Relaxed structures: LiAg3ZrSe4

In LiAg3ZrSe4, a fraction x of the Ag atoms was replaced by Cu. Every composition used one cell of 9 atoms with 3 of these sites, and the atoms and the lattice relaxed.

LiAg3ZrSe4 (P-43m), relaxed in HSE06 (VASP):
{"group": "P-43m", "cell": {"a": 6.227}, "sites": [["Ag", "3c", 0, 0.5, 0.5], ["Li", "1a", 0, 0, 0], ["Se", "4e", 0.2616, 0.2616, 0.2616], ["Zr", "1b", 0.5, 0.5, 0.5]]}

LiAg3ZrSe4 (P-43m), relaxed in PBEsol (Quantum ESPRESSO):
{"group": "P-43m", "cell": {"a": 6.097}, "sites": [["Ag", "3c", 0, 0.5, 0.5], ["Li", "1a", 0, 0, 0], ["Se", "4e", 0.2564, 0.2564, 0.2564], ["Zr", "1b", 0.5, 0.5, 0.5]]}

LiAg3ZrSe4 (P-43m), relaxed in TM (VASP):
{"group": "P-43m", "cell": {"a": 6.1}, "sites": [["Ag", "3c", 0, 0.5, 0.5], ["Li", "1a", 0, 0, 0], ["Se", "4e", 0.2545, 0.2545, 0.2545], ["Zr", "1b", 0.5, 0.5, 0.5]]}

LiCuAg2ZrSe4 (P-42m), relaxed in PBEsol (Quantum ESPRESSO):
{"group": "P-42m", "cell": {"a": 6.063, "c": 5.78}, "sites": [["Ag", "2f", 0, 0.5, 0.5], ["Cu", "1d", 0.5, 0.5, 0], ["Li", "1a", 0, 0, 0], ["Se", "4n", 0.2637, 0.2637, 0.7675], ["Zr", "1b", 0.5, 0.5, 0.5]]}

LiCuAg2ZrSe4 (P-42m), relaxed in r2SCAN (VASP):
{"group": "P-42m", "cell": {"a": 6.148, "c": 5.849}, "sites": [["Ag", "2f", 0, 0.5, 0.5], ["Cu", "1d", 0.5, 0.5, 0], ["Li", "1a", 0, 0, 0], ["Se", "4n", 0.2658, 0.2658, 0.7662], ["Zr", "1b", 0.5, 0.5, 0.5]]}

LiCuAg2ZrSe4 (P-42m), relaxed in TM (VASP):
{"group": "P-42m", "cell": {"a": 6.073, "c": 5.767}, "sites": [["Ag", "2f", 0, 0.5, 0.5], ["Cu", "1d", 0.5, 0.5, 0], ["Li", "1a", 0, 0, 0], ["Se", "4n", 0.2624, 0.2624, 0.7702], ["Zr", "1b", 0.5, 0.5, 0.5]]}

LiCu2AgZrSe4 (P-42m), relaxed in PBEsol (Quantum ESPRESSO):
{"group": "P-42m", "cell": {"a": 5.746, "c": 6.059}, "sites": [["Ag", "1d", 0.5, 0.5, 0], ["Cu", "2f", 0, 0.5, 0.5], ["Li", "1a", 0, 0, 0], ["Se", "4n", 0.2405, 0.2405, 0.2713], ["Zr", "1b", 0.5, 0.5, 0.5]]}

LiCu2AgZrSe4 (P-42m), relaxed in r2SCAN (VASP):
{"group": "P-42m", "cell": {"a": 5.818, "c": 6.143}, "sites": [["Ag", "1d", 0.5, 0.5, 0], ["Cu", "2f", 0, 0.5, 0.5], ["Li", "1a", 0, 0, 0], ["Se", "4n", 0.2421, 0.2421, 0.2732], ["Zr", "1b", 0.5, 0.5, 0.5]]}

LiCu2AgZrSe4 (P-42m), relaxed in TM (VASP):
{"group": "P-42m", "cell": {"a": 5.748, "c": 6.07}, "sites": [["Ag", "1d", 0.5, 0.5, 0], ["Cu", "2f", 0, 0.5, 0.5], ["Li", "1a", 0, 0, 0], ["Se", "4n", 0.2387, 0.2387, 0.2704], ["Zr", "1b", 0.5, 0.5, 0.5]]}

LiCu3ZrSe4 (P-43m), relaxed in PBEsol (Quantum ESPRESSO):
{"group": "P-43m", "cell": {"a": 5.739}, "sites": [["Cu", "3c", 0, 0.5, 0.5], ["Li", "1a", 0, 0, 0], ["Se", "4e", 0.2487, 0.2487, 0.2487], ["Zr", "1b", 0.5, 0.5, 0.5]]}

LiCu3ZrSe4 (P-43m), relaxed in r2SCAN (VASP):
{"group": "P-43m", "cell": {"a": 5.811}, "sites": [["Cu", "3c", 0, 0.5, 0.5], ["Li", "1a", 0, 0, 0], ["Se", "4e", 0.2502, 0.2502, 0.2502], ["Zr", "1b", 0.5, 0.5, 0.5]]}

LiCu3ZrSe4 (P-43m), relaxed in TM (VASP):
{"group": "P-43m", "cell": {"a": 5.75}, "sites": [["Cu", "3c", 0, 0.5, 0.5], ["Li", "1a", 0, 0, 0], ["Se", "4e", 0.2475, 0.2475, 0.2475], ["Zr", "1b", 0.5, 0.5, 0.5]]}
